Relaxed structures: HfSe2I2

In HfSe2I2, every Se atom was replaced by S or Te. Each began in the structure of HfSe2I2, and the atoms and the lattice relaxed within its symmetry.

HfS2I2 (P-1), relaxed in rev-vdW-DF2 (VASP):
{"group": "P-1", "cell": {"a": 7.09, "b": 7.111, "c": 7.803, "alpha": 87.15, "beta": 63.07, "gamma": 61.18}, "sites": [["Hf", "2i", 0.3623, 0.8666, 0.0018], ["I", "2i", 0.1853, 0.8098, 0.7473], ["I", "2i", 0.2183, 0.587, 0.2507], ["S", "2i", 0.3162, 0.2258, 0.8886], ["S", "2i", 0.3406, 0.0523, 0.2937]]}

HfS2I2 (P-1), relaxed in r2SCAN+D3(BJ) (VASP):
{"group": "P-1", "cell": {"a": 7.106, "b": 7.122, "c": 7.854, "alpha": 67.47, "beta": 63.48, "gamma": 61.35}, "sites": [["Hf", "2i", 0.364, 0.866, 0.9987], ["I", "2i", 0.0651, 0.1868, 0.7504], ["I", "2i", 0.4688, 0.5865, 0.7518], ["S", "2i", 0.2095, 0.2219, 0.1113], ["S", "2i", 0.3709, 0.9486, 0.2882]]}

HfTe2I2 (P-1), relaxed in rev-vdW-DF2 (VASP):
{"group": "P-1", "cell": {"a": 7.337, "b": 7.586, "c": 7.82, "alpha": 91.39, "beta": 110.63, "gamma": 118.89}, "sites": [["Hf", "2i", 0.3609, 0.2273, 0.9985], ["I", "2i", 0.1575, 0.9864, 0.2372], ["I", "2i", 0.2714, 0.8629, 0.7622], ["Te", "2i", 0.2634, 0.5317, 0.117], ["Te", "2i", 0.3213, 0.4148, 0.6651]]}

HfTe2I2 (P-1), relaxed in r2SCAN+D3(BJ) (VASP):
{"group": "P-1", "cell": {"a": 7.363, "b": 7.606, "c": 7.899, "alpha": 90.97, "beta": 110.76, "gamma": 118.94}, "sites": [["Hf", "2i", 0.361, 0.2263, 0.9989], ["I", "2i", 0.1567, 0.9862, 0.2349], ["I", "2i", 0.2728, 0.8665, 0.7649], ["Te", "2i", 0.2663, 0.5301, 0.1152], ["Te", "2i", 0.3251, 0.4178, 0.6708]]}

HfS2I2 (P-1), held on the lattice of HfSe2I2, relaxed in HSE06+D3 (VASP):
{"group": "P-1", "cell": {"a": 7.259, "b": 7.289, "c": 7.957, "alpha": 66.46, "beta": 68.08, "gamma": 60.24}, "sites": [["Hf", "2i", 0.1322, 0.2336, 0.0009], ["I", "2i", 0.1753, 0.9856, 0.763], ["I", "2i", 0.4145, 0.8361, 0.2354], ["S", "2i", 0.0533, 0.5841, 0.7238], ["S", "2i", 0.2185, 0.4672, 0.1058]]}

HfS2I2 (P-1), held on the lattice of HfSe2I2, relaxed in rev-vdW-DF2 (VASP):
{"group": "P-1", "cell": {"a": 7.245, "b": 7.278, "c": 7.717, "alpha": 65.94, "beta": 68.04, "gamma": 60.33}, "sites": [["Hf", "2i", 0.1316, 0.2334, 0.0018], ["I", "2i", 0.1826, 0.9853, 0.754], ["I", "2i", 0.4127, 0.8269, 0.2434], ["S", "2i", 0.0554, 0.5878, 0.7105], ["S", "2i", 0.2227, 0.4655, 0.1107]]}

HfS2I2 (P-1), held on the lattice of HfSe2I2, relaxed in r2SCAN+D3(BJ) (VASP):
{"group": "P-1", "cell": {"a": 7.273, "b": 7.289, "c": 7.794, "alpha": 66.03, "beta": 68.02, "gamma": 60.24}, "sites": [["Hf", "2i", 0.132, 0.2333, 0.0014], ["I", "2i", 0.1801, 0.9861, 0.7568], ["I", "2i", 0.4128, 0.8301, 0.241], ["S", "2i", 0.0545, 0.5867, 0.7158], ["S", "2i", 0.219, 0.4656, 0.1102]]}
